Relaxed structures: HfZrGa2

Films of HfZrGa2 were cut with (001) or (100) faces. Each has the bulk's composition, and bare surfaces. The in-plane lattice was held at the bulk's, and all atoms relaxed.

HfZrGa2 (I-4m2), relaxed in r2SCAN+rVV10:
{"group": "I-4m2", "cell": {"a": 3.838, "c": 20.252}, "sites": [["Ga", "4e", 0, 0, 0.3343], ["Ga", "4f", 0, 0.5, 0.5858], ["Hf", "4e", 0, 0, 0.1978], ["Zr", "4f", 0, 0.5, 0.0534]]}

The (001) surface of HfZrGa2 (I-4m2), 10.1 Å film, relaxed in r2SCAN:
8
Lattice="3.8506 0 0 0 3.8506 0 0 0 20.9335" pbc="T T F"
Zr 1.925 0 6.676
Ga 0 1.925 7.064
Ga 1.925 1.925 8.789
Hf 0 0 9.367
Hf 1.925 1.925 11.566
Ga 0 0 12.144
Ga 0 1.925 13.869
Zr 1.925 0 14.257

The (001) surface of HfZrGa2 (I-4m2), 10.1 Å film, relaxed in PBEsol:
8
Lattice="3.822 0 0 0 3.822 0 0 0 20.9335" pbc="T T F"
Zr 1.911 0 6.698
Ga 0 1.911 7.083
Ga 1.911 1.911 8.803
Hf 0 0 9.373
Hf 1.911 1.911 11.56
Ga 0 0 12.131
Ga 0 1.911 13.85
Zr 1.911 0 14.236

The (001) surface of HfZrGa2 (I-4m2), 10.1 Å film, relaxed in r2SCAN+rVV10:
8
Lattice="3.8377 0 0 0 3.8377 0 0 0 20.9335" pbc="T T F"
Zr 1.919 0 6.677
Ga 0 1.919 7.077
Ga 1.919 1.919 8.793
Hf 0 0 9.374
Hf 1.919 1.919 11.559
Ga 0 0 12.141
Ga 0 1.919 13.857
Zr 1.919 0 14.257

The (100) surface of HfZrGa2 (I-4m2), 9.6 Å film, relaxed in r2SCAN:
40
Lattice="20.3029 0 0 0 3.8506 0 0 0 20.6448" pbc="T T F"
Ga 8.327 0 6.296
Ga 16.993 1.925 6.334
Zr 11.307 0 6.533
Ga 1.755 0 6.583
Zr 19.088 0 6.564
Ga 3.382 1.925 6.614
Hf 6.249 1.925 6.641
Hf 14.151 1.925 6.632
Hf 4.082 0 8.424
Ga 6.855 0 8.43
Ga 13.494 0 8.442
Hf 16.257 0 8.395
Zr 1.02 1.925 8.376
Zr 9.091 1.925 8.353
Ga 11.879 1.925 8.405
Ga 18.508 1.925 8.397
Ga 1.74 0 10.322
Ga 8.468 0 10.322
Zr 11.205 0 10.322
Zr 19.199 0 10.322
Ga 3.33 1.925 10.322
Hf 6.144 1.925 10.322
Hf 14.186 1.925 10.322
Ga 16.909 1.925 10.322
Hf 4.082 0 12.221
Ga 6.855 0 12.215
Ga 13.494 0 12.203
Hf 16.257 0 12.25
Ga 11.879 1.925 12.24
Ga 18.508 1.925 12.248
Zr 1.02 1.925 12.269
Zr 9.091 1.925 12.291
Ga 3.382 1.925 14.031
Hf 6.249 1.925 14.004
Hf 14.151 1.925 14.013
Ga 1.755 0 14.062
Zr 11.307 0 14.111
Zr 19.088 0 14.081
Ga 8.327 0 14.349
Ga 16.993 1.925 14.311

The (100) surface of HfZrGa2 (I-4m2), 9.6 Å film, relaxed in PBEsol:
40
Lattice="20.1709 0 0 0 3.822 0 0 0 20.6448" pbc="T T F"
Ga 8.283 0 6.319
Ga 16.888 1.911 6.345
Ga 1.726 0 6.622
Zr 11.213 0 6.585
Zr 18.987 0 6.603
Ga 3.357 1.911 6.654
Hf 6.189 1.911 6.679
Hf 14.072 1.911 6.672
Hf 4.075 0 8.44
Ga 6.823 0 8.448
Hf 16.141 0 8.396
Zr 0.994 1.911 8.4
Zr 9.045 1.911 8.362
Ga 11.8 1.911 8.43
Ga 18.384 1.911 8.416
Ga 13.403 0 8.464
Ga 1.718 0 10.322
Ga 8.432 0 10.322
Zr 11.134 0 10.322
Zr 19.072 0 10.322
Ga 3.312 1.911 10.322
Hf 6.103 1.911 10.322
Hf 14.095 1.911 10.322
Ga 16.789 1.911 10.322
Hf 4.075 0 12.205
Ga 6.823 0 12.197
Ga 13.403 0 12.181
Hf 16.141 0 12.249
Zr 0.994 1.911 12.245
Ga 11.8 1.911 12.215
Ga 18.384 1.911 12.229
Zr 9.045 1.911 12.283
Ga 1.726 0 14.022
Zr 18.987 0 14.042
Ga 3.357 1.911 13.991
Hf 6.189 1.911 13.966
Hf 14.072 1.911 13.973
Zr 11.213 0 14.06
Ga 8.283 0 14.326
Ga 16.888 1.911 14.3

The (100) surface of HfZrGa2 (I-4m2), 9.6 Å film, relaxed in r2SCAN+rVV10:
40
Lattice="20.2518 0 0 0 3.8377 0 0 0 20.6448" pbc="T T F"
Ga 8.307 0 6.306
Ga 16.947 1.919 6.345
Zr 11.278 0 6.54
Ga 1.75 0 6.587
Zr 19.049 0 6.57
Ga 3.373 1.919 6.618
Hf 6.225 1.919 6.648
Hf 14.115 1.919 6.64
Hf 4.073 0 8.429
Ga 6.838 0 8.435
Ga 13.46 0 8.449
Hf 16.214 0 8.404
Zr 1.016 1.919 8.384
Zr 9.071 1.919 8.36
Ga 11.851 1.919 8.412
Ga 18.46 1.919 8.402
Ga 1.737 0 10.322
Ga 8.444 0 10.322
Zr 11.176 0 10.322
Zr 19.155 0 10.322
Ga 3.323 1.919 10.322
Hf 6.127 1.919 10.322
Hf 14.151 1.919 10.322
Ga 16.868 1.919 10.322
Hf 4.073 0 12.216
Ga 6.838 0 12.209
Ga 13.46 0 12.196
Hf 16.214 0 12.241
Ga 11.851 1.919 12.233
Ga 18.46 1.919 12.243
Zr 1.016 1.919 12.261
Zr 9.071 1.919 12.285
Ga 3.373 1.919 14.027
Hf 6.225 1.919 13.996
Hf 14.115 1.919 14.005
Ga 1.75 0 14.058
Zr 11.278 0 14.105
Zr 19.049 0 14.075
Ga 8.307 0 14.339
Ga 16.947 1.919 14.3
